Relaxed structures: AgCu7O4

In AgCu7O4, every Ag atom was replaced by Li, Na or Au. Each began in the structure of AgCu7O4, and the atoms and the lattice relaxed within its symmetry.

AgCu7O4 (P2/m), relaxed in WC (SIESTA):
{"group": "P2/m", "cell": {"a": 4.259, "b": 5.652, "c": 6.575, "beta": 100.34}, "sites": [["Ag", "1b", 0, 0.5, 0], ["Cu", "1a", 0, 0, 0], ["Cu", "1c", 0, 0, 0.5], ["Cu", "1f", 0, 0.5, 0.5], ["Cu", "4o", 0.4759, 0.2496, 0.2734], ["O", "2m", 0.1978, 0, 0.2716], ["O", "2n", 0.2625, 0.5, 0.7534]]}

LiCu7O4 (P2/m), relaxed in WC (SIESTA):
{"group": "P2/m", "cell": {"a": 4.167, "b": 5.857, "c": 6.111, "beta": 92.19}, "sites": [["Cu", "1a", 0, 0, 0], ["Cu", "1c", 0, 0, 0.5], ["Cu", "1f", 0, 0.5, 0.5], ["Cu", "4o", 0.4827, 0.2475, 0.7355], ["Li", "1b", 0, 0.5, 0], ["O", "2m", 0.2454, 0, 0.2544], ["O", "2n", 0.2298, 0.5, 0.7617]]}

AuCu7O4 (P2/m), relaxed in WC (SIESTA):
{"group": "P2/m", "cell": {"a": 4.169, "b": 5.76, "c": 6.503, "beta": 91.37}, "sites": [["Au", "1b", 0, 0.5, 0], ["Cu", "1a", 0, 0, 0], ["Cu", "1c", 0, 0, 0.5], ["Cu", "1f", 0, 0.5, 0.5], ["Cu", "4o", 0.4757, 0.249, 0.2627], ["O", "2m", 0.2029, 0, 0.2533], ["O", "2n", 0.2539, 0.5, 0.7339]]}
